Relaxed structures: In2Ga3N5

In In2Ga3N5, one Ga atom in 9 (site 2 of 2) was replaced by Cd or Pb. All runs used one cell of 30 atoms, in which the atoms and the lattice relaxed.

In2Ga3N5 (Imm2), relaxed in r2SCAN:
{"group": "Imm2", "cell": {"a": 3.303, "b": 16.57, "c": 4.722}, "sites": [["Ga", "2a", 0, 0, 0.003], ["Ga", "4d", 0, 0.2014, 0.9967], ["In", "4d", 0, 0.3965, 0.9996], ["N", "2b", 0, 0.5, 0.728], ["N", "4d", 0, 0.1001, 0.7861], ["N", "4d", 0, 0.2912, 0.7271]]}

In2Ga3N5 (Imm2), relaxed in r2SCAN+rVV10:
{"group": "Imm2", "cell": {"a": 3.294, "b": 16.531, "c": 4.712}, "sites": [["Ga", "2a", 0, 0, 0.003], ["Ga", "4d", 0, 0.2014, 0.9968], ["In", "4d", 0, 0.3964, 0.9994], ["N", "2b", 0, 0.5, 0.728], ["N", "4d", 0, 0.1001, 0.7862], ["N", "4d", 0, 0.2912, 0.727]]}

Cd substituting for Ga (site 2 of 2) in In2Ga3N5 (Imm2), 1 in 9, spin-polarized, relaxed in r2SCAN:
30
Lattice="3.3406 0 4.71 6.6892 0 -4.7158 -1.6703 8.4061 -2.355" pbc="T T T"
In 6.686 1.753 -4.71
N 5.016 4.889 -3.651
N 5.006 1.683 -3.373
Ga 1.67 3.387 -2.372
Ga 5.015 3.388 -2.382
In 4.997 6.646 -2.357
In 1.692 6.655 -2.377
In 8.356 6.653 -2.355
Ga 4.976 0 -2.346
Cd 8.364 0 -2.344
N 3.345 0 -1.273
N -0.004 3.479 -1.296
N 3.35 3.522 -1.301
N 6.686 3.518 -1.296
N 6.487 0 -1.171
N 0.018 6.525 -1.095
N 3.337 6.716 -0.995
N 6.677 6.723 -1.018
In 3.362 1.752 -0.022
In 6.667 1.76 -0.002
Ga 0.004 4.96 -0.018
Ga 3.34 5.019 -0.017
Ga 6.685 5.018 -0.027
N 1.666 4.927 1.059
N 5.021 4.884 1.054
N 1.689 1.881 1.26
N 5.007 1.691 1.36
Ga 1.674 3.447 2.337
Ga 5.053 0 2.369
N 3.546 0 3.554

Cd substituting for Ga (site 2 of 2) in In2Ga3N5 (Imm2), 1 in 9, spin-polarized, relaxed in PBEsol:
30
Lattice="3.3352 0 4.7041 6.6763 0 -4.7084 -1.6676 8.3931 -2.3521" pbc="T T T"
In 6.675 1.746 -4.705
N 5.006 4.884 -3.643
N 4.998 1.681 -3.37
Ga 1.666 3.382 -2.367
Ga 5.006 3.381 -2.376
In 1.686 6.647 -2.373
In 4.99 6.639 -2.355
In 8.342 6.647 -2.353
Ga 4.971 0 -2.344
Cd 8.351 0 -2.34
N 3.339 0 -1.271
N -0.006 3.47 -1.293
N 3.343 3.514 -1.296
N 6.674 3.509 -1.291
N 6.486 0 -1.17
N 0.016 6.525 -1.092
N 3.33 6.705 -0.996
N 6.665 6.712 -1.018
In 3.353 1.746 -0.021
In 6.657 1.755 -0.003
Ga 0.003 4.955 -0.019
Ga 3.334 5.012 -0.015
Ga 6.673 5.012 -0.024
N 1.662 4.923 1.06
N 5.011 4.879 1.056
N 1.684 1.868 1.26
N 4.998 1.688 1.356
Ga 1.67 3.438 2.333
Ga 5.04 0 2.366
N 3.529 0 3.546

Cd substituting for Ga (site 2 of 2) in In2Ga3N5 (Imm2), 1 in 9, spin-polarized, relaxed in r2SCAN+rVV10:
30
Lattice="3.3312 0 4.6968 6.6713 0 -4.7031 -1.6656 8.3859 -2.3484" pbc="T T T"
In 6.667 1.749 -4.698
N 5.002 4.875 -3.642
N 4.993 1.679 -3.363
Ga 1.665 3.379 -2.364
Ga 5.001 3.379 -2.375
In 1.687 6.639 -2.372
In 4.984 6.629 -2.353
Ga 4.962 0 -2.342
Cd 8.342 0 -2.338
In 8.333 6.637 -2.35
N 3.336 0 -1.271
N -0.004 3.471 -1.293
N 3.341 3.515 -1.298
N 6.668 3.511 -1.294
N 6.47 0 -1.168
N 0.018 6.511 -1.09
N 3.328 6.699 -0.992
N 6.658 6.707 -1.015
In 3.352 1.747 -0.024
In 6.65 1.757 -0.004
Ga 0.004 4.947 -0.016
Ga 3.331 5.007 -0.016
Ga 6.666 5.007 -0.026
N 1.662 4.915 1.056
N 5.007 4.871 1.05
N 1.684 1.875 1.258
N 4.994 1.687 1.356
Ga 1.669 3.439 2.332
Ga 5.04 0 2.36
N 3.537 0 3.543

Pb substituting for Ga (site 2 of 2) in In2Ga3N5 (Imm2), 1 in 9, relaxed in r2SCAN:
30
Lattice="3.3461 0 4.7602 6.6958 0 -4.7627 -1.673 8.4152 -2.3801" pbc="T T T"
In 6.679 1.789 -4.763
N 5.028 4.897 -3.682
N 5.021 1.687 -3.394
Ga 4.969 0 -2.371
Pb 8.37 0 -2.372
Ga 1.664 3.393 -2.4
Ga 5.026 3.397 -2.399
In 1.715 6.648 -2.435
In 8.352 6.626 -2.383
In 4.996 6.631 -2.339
N 3.349 0 -1.293
N -0.01 3.498 -1.316
N 3.353 3.536 -1.324
N 6.701 3.518 -1.302
N 6.495 0 -1.154
N 0.025 6.523 -1.136
N 3.326 6.724 -0.998
N 6.694 6.728 -1.014
In 3.388 1.767 -0.055
In 6.669 1.784 0.041
Ga 0.006 4.954 -0.014
Ga 3.337 5.023 -0.02
Ga 6.699 5.018 -0.019
N 1.663 4.917 1.064
N 5.026 4.879 1.056
N 1.698 1.892 1.244
N 4.999 1.691 1.382
Ga 5.069 0 2.393
Ga 1.679 3.461 2.366
N 3.545 0 3.611

Pb substituting for Ga (site 2 of 2) in In2Ga3N5 (Imm2), 1 in 9, relaxed in PBEsol:
30
Lattice="3.3418 0 4.7554 6.6872 0 -4.7578 -1.6709 8.4012 -2.3777" pbc="T T T"
In 6.668 1.785 -4.759
N 5.021 4.89 -3.676
N 5.015 1.685 -3.393
Ga 4.964 0 -2.372
Pb 8.358 0 -2.37
Ga 1.663 3.387 -2.395
Ga 5.019 3.391 -2.394
In 1.713 6.639 -2.433
In 8.339 6.617 -2.381
In 4.992 6.62 -2.338
N 3.345 0 -1.291
N -0.009 3.493 -1.313
N 3.348 3.528 -1.32
N 6.692 3.511 -1.299
N 6.494 0 -1.156
N 0.024 6.519 -1.135
N 3.322 6.713 -1.001
N 6.686 6.716 -1.015
In 3.384 1.763 -0.055
In 6.662 1.781 0.039
Ga 0.005 4.948 -0.009
Ga 3.334 5.014 -0.017
Ga 6.69 5.01 -0.016
N 1.661 4.908 1.065
N 5.019 4.873 1.058
N 1.695 1.882 1.243
N 4.993 1.688 1.376
Ga 5.062 0 2.387
Ga 1.676 3.453 2.369
N 3.533 0 3.602

Pb substituting for Ga (site 2 of 2) in In2Ga3N5 (Imm2), 1 in 9, relaxed in r2SCAN+rVV10:
30
Lattice="3.3364 0 4.7481 6.6766 0 -4.7508 -1.6682 8.3945 -2.374" pbc="T T T"
In 6.658 1.785 -4.752
N 5.014 4.884 -3.673
N 5.007 1.683 -3.384
Ga 4.956 0 -2.366
Pb 8.346 0 -2.367
Ga 1.659 3.384 -2.393
Ga 5.012 3.388 -2.392
In 1.711 6.631 -2.431
In 8.326 6.61 -2.378
In 4.983 6.613 -2.334
N 3.34 0 -1.29
N -0.01 3.491 -1.314
N 3.343 3.529 -1.322
N 6.682 3.511 -1.299
N 6.478 0 -1.15
N 0.025 6.508 -1.133
N 3.316 6.708 -0.995
N 6.675 6.712 -1.009
In 3.379 1.763 -0.057
In 6.651 1.782 0.04
Ga 0.006 4.942 -0.012
Ga 3.327 5.01 -0.019
Ga 6.68 5.006 -0.018
N 1.658 4.904 1.06
N 5.011 4.865 1.052
N 1.693 1.887 1.241
N 4.984 1.687 1.379
Ga 5.054 0 2.385
Ga 1.674 3.453 2.362
N 3.533 0 3.602
